Relaxed structures: RbAgS3

Films of RbAgS3 with (001) faces were cut to different thicknesses. Each has the bulk's composition, and bare surfaces. Indices refer to the conventional cell of the ordered crystal (C2/c). The in-plane lattice was held at the bulk's, and all atoms relaxed.

The (001) surface of RbAgS3 (C2/c), 3.5 Å film, relaxed in HSE06:
5
Lattice="7.1562 0.0989 0 -2.8746 5.636 0 0 0 15.5963" pbc="T T F"
S -0.471 3.133 6.573
Rb 4.566 0.849 7.798
S 1.126 2.646 7.798
Ag -1.538 4.839 7.798
S 0.582 1.067 9.023

The (001) surface of RbAgS3 (C2/c), 3.5 Å film, relaxed in PBEsol:
5
Lattice="6.7485 0.0016 0 -2.7851 5.4604 0 0 0 15.5963" pbc="T T F"
S -0.472 3.042 6.529
Rb 4.229 0.724 7.798
S 1.109 2.573 7.798
Ag -1.568 4.648 7.798
S 0.561 1.017 9.067

The (001) surface of RbAgS3 (C2/c), 3.5 Å film, relaxed in r2SCAN:
5
Lattice="6.8891 0.0119 0 -2.8347 5.5578 0 0 0 15.5963" pbc="T T F"
S -0.468 3.093 6.54
Rb 4.312 0.741 7.798
S 1.118 2.613 7.798
Ag -1.58 4.739 7.798
S 0.576 1.047 9.057

The (001) surface of RbAgS3 (C2/c), 7.0 Å film, relaxed in HSE06:
10
Lattice="7.1562 0.0989 0 -2.8746 5.636 0 0 0 19.0849" pbc="T T F"
S 0.1 3.514 6.625
Rb 4.459 1.416 7.491
Ag -1.385 4.927 7.793
S 1.213 2.752 8.193
S 0.302 1.012 8.882
S 4.618 3.471 10.203
S 3.707 1.731 10.892
Ag 3.43 5.192 11.292
Rb 0.461 3.067 11.593
S 4.821 0.969 12.46

The (001) surface of RbAgS3 (C2/c), 7.0 Å film, relaxed in PBEsol:
10
Lattice="6.7485 0.0016 0 -2.7851 5.4604 0 0 0 19.0849" pbc="T T F"
S -0.225 3.236 6.54
Rb 4.191 0.975 7.62
Ag -1.527 4.665 7.855
S 1.134 2.705 8.023
S 0.42 1.012 9.07
S 4.162 3.237 10.015
S 3.448 1.544 11.062
Ag 3.324 5.044 11.23
Rb 0.391 3.274 11.465
S 4.807 1.013 12.545

The (001) surface of RbAgS3 (C2/c), 7.0 Å film, relaxed in r2SCAN:
10
Lattice="6.8891 0.0119 0 -2.8347 5.5578 0 0 0 19.0849" pbc="T T F"
S -0.219 3.312 6.52
Rb 4.248 1.038 7.592
Ag -1.549 4.782 7.809
S 1.122 2.757 8.007
S 0.402 1.052 9.009
S 4.282 3.283 10.075
S 3.562 1.579 11.078
Ag 3.399 5.111 11.276
Rb 0.436 3.297 11.493
S 4.903 1.023 12.565

The (001) surface of RbAgS3 (C2/c), 10.5 Å film, relaxed in HSE06:
15
Lattice="7.1562 0.0989 0 -2.8746 5.636 0 0 0 22.5735" pbc="T T F"
S -0.304 3.344 6.403
Rb 4.417 1.24 7.557
Ag -1.556 4.941 7.604
S 1.075 2.808 7.851
S 0.404 1.097 8.834
S 4.244 3.367 10.052
S 3.696 1.787 11.287
Rb 0.257 3.584 11.287
Ag 3.603 5.291 11.287
S 5.297 1.303 12.521
S -1.67 5.164 13.739
S 0.109 4.702 14.722
Ag 0.291 1.32 14.969
Rb 3.677 2.692 15.017
S -0.267 3.271 16.171

The (001) surface of RbAgS3 (C2/c), 10.5 Å film, relaxed in PBEsol:
15
Lattice="6.7485 0.0016 0 -2.7851 5.4604 0 0 0 22.5735" pbc="T T F"
S -0.354 3.139 6.511
Rb 4.163 0.888 7.699
Ag -1.588 4.623 7.826
S 1.086 2.67 7.937
S 0.454 0.992 9.068
S 3.976 3.205 9.987
S 3.408 1.643 11.287
Rb 0.32 3.509 11.287
Ag 3.462 5.111 11.287
S 5.006 1.185 12.586
S -1.639 5.094 13.505
S 0.091 4.621 14.636
Ag 0.102 1.31 14.748
Rb 3.24 2.698 14.874
S -0.375 3.18 16.062

The (001) surface of RbAgS3 (C2/c), 10.5 Å film, relaxed in r2SCAN:
15
Lattice="6.8891 0.0119 0 -2.8347 5.5578 0 0 0 22.5735" pbc="T T F"
S -0.389 3.229 6.452
Rb 4.219 0.952 7.657
Ag -1.626 4.773 7.743
S 1.06 2.756 7.863
S 0.451 1.075 8.981
S 4.074 3.267 10.007
S 3.518 1.698 11.287
Rb 0.34 3.578 11.287
Ag 3.519 5.2 11.287
S 5.115 1.226 12.567
S -1.621 5.137 13.592
S 0.098 4.644 14.711
Ag 0.153 1.285 14.831
Rb 3.326 2.702 14.916
S -0.371 3.194 16.122

The (001) surface of RbAgS3 (C2/c), 14.0 Å film, relaxed in HSE06:
20
Lattice="7.1562 0.0989 0 -2.8746 5.636 0 0 0 26.0621" pbc="T T F"
S -0.291 3.459 6.334
Rb 4.365 1.371 7.467
Ag -1.576 5.033 7.531
S 1.047 2.894 7.807
S 0.342 1.174 8.748
S 4.293 3.477 9.994
S 3.679 1.878 11.175
Ag 3.556 5.384 11.191
Rb 0.284 3.594 11.253
S 5.227 1.349 12.459
S -1.425 5.327 13.603
Rb 3.518 3.081 14.809
Ag 0.246 1.291 14.871
S 0.123 4.797 14.887
S -0.491 3.198 16.069
S 3.46 5.501 17.314
S 2.755 3.781 18.255
Ag 5.378 1.642 18.531
Rb -0.563 5.304 18.595
S 4.093 3.216 19.729

The (001) surface of RbAgS3 (C2/c), 14.0 Å film, relaxed in PBEsol:
20
Lattice="6.7485 0.0016 0 -2.7851 5.4604 0 0 0 26.0621" pbc="T T F"
S -0.303 3.163 6.518
Rb 4.204 0.91 7.695
Ag -1.543 4.644 7.829
S 1.128 2.692 7.952
S 0.49 1.009 9.072
S 4.038 3.214 9.993
S 3.441 1.65 11.279
Rb 0.352 3.503 11.325
Ag 3.488 5.117 11.273
S 5.026 1.166 12.59
S -1.527 5.207 13.472
Rb 3.146 2.87 14.738
Ag 0.01 1.256 14.789
S 0.058 4.723 14.783
S -0.539 3.159 16.069
S 3.009 5.364 16.99
S 2.37 3.681 18.11
Ag 5.042 1.729 18.233
Rb 2.08 0.003 18.367
S 3.801 3.21 19.544

The (001) surface of RbAgS3 (C2/c), 14.0 Å film, relaxed in r2SCAN:
20
Lattice="6.8891 0.0119 0 -2.8347 5.5578 0 0 0 26.0621" pbc="T T F"
S -0.356 3.282 6.425
Rb 4.237 1.004 7.621
Ag -1.602 4.822 7.712
S 1.081 2.806 7.847
S 0.464 1.119 8.952
S 4.12 3.309 9.979
S 3.531 1.733 11.238
Ag 3.52 5.237 11.239
Rb 0.359 3.592 11.292
S 5.108 1.236 12.538
S -1.526 5.26 13.524
Ag 0.061 1.26 14.823
Rb 3.222 2.904 14.771
S 0.05 4.764 14.824
S -0.538 3.188 16.083
S 3.117 5.378 17.111
S 2.5 3.691 18.215
Ag 5.184 1.675 18.35
Rb -0.656 5.493 18.441
S 3.938 3.215 19.637
